Relaxed structures: Sc5Ge3

In Sc5Ge3, one Sc atom in 20 (15-fold site) was replaced by Na or Ag. All runs used one cell of 32 atoms, in which the atoms and the lattice relaxed.

Sc5Ge3 (P63/mcm), relaxed in HSE12s:
{"group": "P6_3/mcm", "cell": {"a": 7.936, "c": 5.902}, "sites": [["Ge", "6g", 0, 0.3939, 0.75], ["Sc", "4d", "1/3", "2/3", 0], ["Sc", "6g", 0, 0.2405, 0.25]]}

Na substituting for Sc (15-fold site) in Sc5Ge3 (P63/mcm), 1 in 20, relaxed in r2SCAN:
{"group": "Amm2", "cell": {"a": 11.923, "b": 13.743, "c": 7.93}, "sites": [["Ge", "2a", 0, 0, 0.6063], ["Ge", "2b", 0.5, 0, 0.6162], ["Ge", "4c", 0.2414, 0, 0.3948], ["Ge", "4d", 0, 0.1968, 0.1972], ["Ge", "4e", 0.5, 0.2025, 0.1949], ["Ge", "8f", 0.2501, 0.1971, 0.8029], ["Na", "2b", 0.5, 0, 0.2371], ["Sc", "2a", 0, 0, 0.2434], ["Sc", "4c", 0.2499, 0, 0.7591], ["Sc", "4d", 0, 0.12, 0.8794], ["Sc", "4e", 0.5, 0.1223, 0.8822], ["Sc", "8f", 0.1241, 0.168, 0.5006], ["Sc", "8f", 0.2483, 0.1205, 0.12], ["Sc", "8f", 0.3753, 0.163, 0.4969]]}

Na substituting for Sc (15-fold site) in Sc5Ge3 (P63/mcm), 1 in 20, relaxed in PBEsol:
{"group": "Amm2", "cell": {"a": 11.74, "b": 13.659, "c": 7.877}, "sites": [["Ge", "2a", 0, 0, 0.6047], ["Ge", "2b", 0.5, 0, 0.6168], ["Ge", "4c", 0.2404, 0, 0.3958], ["Ge", "4d", 0, 0.1971, 0.1977], ["Ge", "4e", 0.5, 0.203, 0.1951], ["Ge", "8f", 0.2506, 0.1972, 0.8028], ["Na", "2b", 0.5, 0, 0.2367], ["Sc", "2a", 0, 0, 0.2427], ["Sc", "4c", 0.2491, 0, 0.7583], ["Sc", "4d", 0, 0.1199, 0.8793], ["Sc", "4e", 0.5, 0.1231, 0.8816], ["Sc", "8f", 0.1242, 0.1685, 0.5008], ["Sc", "8f", 0.2475, 0.1211, 0.1206], ["Sc", "8f", 0.3751, 0.1626, 0.4969]]}

Na substituting for Sc (15-fold site) in Sc5Ge3 (P63/mcm), 1 in 20, relaxed in r2SCAN+D3(BJ):
{"group": "Amm2", "cell": {"a": 11.823, "b": 13.673, "c": 7.891}, "sites": [["Ge", "2a", 0, 0, 0.606], ["Ge", "2b", 0.5, 0, 0.6159], ["Ge", "4c", 0.2412, 0, 0.3951], ["Ge", "4d", 0, 0.1969, 0.1973], ["Ge", "4e", 0.5, 0.2024, 0.195], ["Ge", "8f", 0.2502, 0.1971, 0.8028], ["Na", "2b", 0.5, 0, 0.2371], ["Sc", "2a", 0, 0, 0.2429], ["Sc", "4c", 0.2498, 0, 0.7593], ["Sc", "4d", 0, 0.1198, 0.8796], ["Sc", "4e", 0.5, 0.122, 0.8825], ["Sc", "8f", 0.1242, 0.1681, 0.5006], ["Sc", "8f", 0.2485, 0.1204, 0.1199], ["Sc", "8f", 0.3753, 0.1629, 0.4968]]}

Na substituting for Sc (15-fold site) in Sc5Ge3 (P63/mcm), 1 in 20, relaxed in HSE06:
{"group": "Amm2", "cell": {"a": 11.92, "b": 13.729, "c": 7.924}, "sites": [["Ge", "2a", 0, 0, 0.6055], ["Ge", "2b", 0.5, 0, 0.6143], ["Ge", "4c", 0.2413, 0, 0.3961], ["Ge", "4d", 0, 0.1974, 0.1978], ["Ge", "4e", 0.5, 0.2032, 0.1954], ["Ge", "8f", 0.25, 0.1978, 0.8021], ["Na", "2b", 0.5, 0, 0.2367], ["Sc", "2a", 0, 0, 0.2421], ["Sc", "4c", 0.2505, 0, 0.7611], ["Sc", "4d", 0, 0.1193, 0.8801], ["Sc", "4e", 0.5, 0.1205, 0.8836], ["Sc", "8f", 0.124, 0.1679, 0.5006], ["Sc", "8f", 0.2489, 0.1193, 0.1186], ["Sc", "8f", 0.3753, 0.1635, 0.4971]]}

Na substituting for Sc (15-fold site) in Sc5Ge3 (P63/mcm), 1 in 20, relaxed in HSE12s:
{"group": "Amm2", "cell": {"a": 11.932, "b": 13.738, "c": 7.929}, "sites": [["Ge", "2a", 0, 0, 0.6055], ["Ge", "2b", 0.5, 0, 0.614], ["Ge", "4c", 0.2414, 0, 0.3961], ["Ge", "4d", 0, 0.1974, 0.1979], ["Ge", "4e", 0.5, 0.203, 0.1954], ["Ge", "8f", 0.2499, 0.1978, 0.8021], ["Na", "2b", 0.5, 0, 0.2367], ["Sc", "2a", 0, 0, 0.2424], ["Sc", "4c", 0.2506, 0, 0.7609], ["Sc", "4d", 0, 0.1194, 0.8801], ["Sc", "4e", 0.5, 0.1207, 0.8831], ["Sc", "8f", 0.124, 0.1678, 0.5006], ["Sc", "8f", 0.2489, 0.1195, 0.1188], ["Sc", "8f", 0.3753, 0.1636, 0.4972]]}

Ag substituting for Sc (15-fold site) in Sc5Ge3 (P63/mcm), 1 in 20, relaxed in r2SCAN:
{"group": "Amm2", "cell": {"a": 11.89, "b": 13.644, "c": 7.917}, "sites": [["Ag", "2a", 0, 0, 0.229], ["Ge", "2a", 0, 0, 0.6155], ["Ge", "2b", 0.5, 0, 0.6064], ["Ge", "4c", 0.2613, 0, 0.397], ["Ge", "4d", 0, 0.1988, 0.1942], ["Ge", "4e", 0.5, 0.197, 0.1986], ["Ge", "8f", 0.2484, 0.1971, 0.8038], ["Sc", "2b", 0.5, 0, 0.2438], ["Sc", "4c", 0.252, 0, 0.7568], ["Sc", "4d", 0, 0.1214, 0.8837], ["Sc", "4e", 0.5, 0.12, 0.8805], ["Sc", "8f", 0.1239, 0.1614, 0.4953], ["Sc", "8f", 0.247, 0.1196, 0.1209], ["Sc", "8f", 0.3754, 0.1692, 0.501]]}

Ag substituting for Sc (15-fold site) in Sc5Ge3 (P63/mcm), 1 in 20, relaxed in PBEsol:
{"group": "Amm2", "cell": {"a": 11.697, "b": 13.543, "c": 7.865}, "sites": [["Ag", "2b", 0.5, 0, 0.2383], ["Ge", "2a", 0, 0, 0.6042], ["Ge", "2b", 0.5, 0, 0.6153], ["Ge", "4c", 0.2388, 0, 0.3977], ["Ge", "4d", 0, 0.1973, 0.1988], ["Ge", "4e", 0.5, 0.1981, 0.1943], ["Ge", "8f", 0.2518, 0.1973, 0.8032], ["Sc", "2a", 0, 0, 0.2422], ["Sc", "4c", 0.2475, 0, 0.7559], ["Sc", "4d", 0, 0.1199, 0.8801], ["Sc", "4e", 0.5, 0.122, 0.883], ["Sc", "8f", 0.1247, 0.1695, 0.5007], ["Sc", "8f", 0.2527, 0.1199, 0.1209], ["Sc", "8f", 0.3758, 0.1616, 0.4954]]}

Ag substituting for Sc (15-fold site) in Sc5Ge3 (P63/mcm), 1 in 20, relaxed in r2SCAN+D3(BJ):
{"group": "Amm2", "cell": {"a": 11.786, "b": 13.575, "c": 7.879}, "sites": [["Ag", "2b", 0.5, 0, 0.2299], ["Ge", "2a", 0, 0, 0.6059], ["Ge", "2b", 0.5, 0, 0.6155], ["Ge", "4c", 0.2387, 0, 0.3972], ["Ge", "4d", 0, 0.197, 0.1986], ["Ge", "4e", 0.5, 0.1988, 0.1943], ["Ge", "8f", 0.2517, 0.1971, 0.8036], ["Sc", "2a", 0, 0, 0.2431], ["Sc", "4c", 0.248, 0, 0.7569], ["Sc", "4d", 0, 0.1199, 0.8805], ["Sc", "4e", 0.5, 0.1212, 0.8839], ["Sc", "8f", 0.1247, 0.1693, 0.5009], ["Sc", "8f", 0.2531, 0.1195, 0.1207], ["Sc", "8f", 0.3761, 0.1614, 0.4954]]}

Ag substituting for Sc (15-fold site) in Sc5Ge3 (P63/mcm), 1 in 20, relaxed in HSE06:
{"group": "Amm2", "cell": {"a": 11.894, "b": 13.641, "c": 7.909}, "sites": [["Ag", "2b", 0.5, 0, 0.2369], ["Ge", "2a", 0, 0, 0.605], ["Ge", "2b", 0.5, 0, 0.6137], ["Ge", "4c", 0.239, 0, 0.3977], ["Ge", "4d", 0, 0.1976, 0.1988], ["Ge", "4e", 0.5, 0.2, 0.1946], ["Ge", "8f", 0.2513, 0.1979, 0.8026], ["Sc", "2a", 0, 0, 0.242], ["Sc", "4c", 0.2492, 0, 0.7589], ["Sc", "4d", 0, 0.1192, 0.8806], ["Sc", "4e", 0.5, 0.1197, 0.8855], ["Sc", "8f", 0.1245, 0.1689, 0.5006], ["Sc", "8f", 0.2531, 0.1185, 0.1191], ["Sc", "8f", 0.3761, 0.162, 0.4952]]}

Ag substituting for Sc (15-fold site) in Sc5Ge3 (P63/mcm), 1 in 20, relaxed in HSE12s:
{"group": "Amm2", "cell": {"a": 11.907, "b": 13.656, "c": 7.914}, "sites": [["Ag", "2b", 0.5, 0, 0.2346], ["Ge", "2a", 0, 0, 0.6052], ["Ge", "2b", 0.5, 0, 0.6137], ["Ge", "4c", 0.239, 0, 0.3977], ["Ge", "4d", 0, 0.1976, 0.1989], ["Ge", "4e", 0.5, 0.2002, 0.1946], ["Ge", "8f", 0.2512, 0.1979, 0.8027], ["Sc", "2a", 0, 0, 0.2426], ["Sc", "4c", 0.2491, 0, 0.7586], ["Sc", "4d", 0, 0.1195, 0.8807], ["Sc", "4e", 0.5, 0.12, 0.8849], ["Sc", "8f", 0.1245, 0.1688, 0.5008], ["Sc", "8f", 0.2528, 0.1188, 0.1194], ["Sc", "8f", 0.376, 0.1621, 0.4954]]}
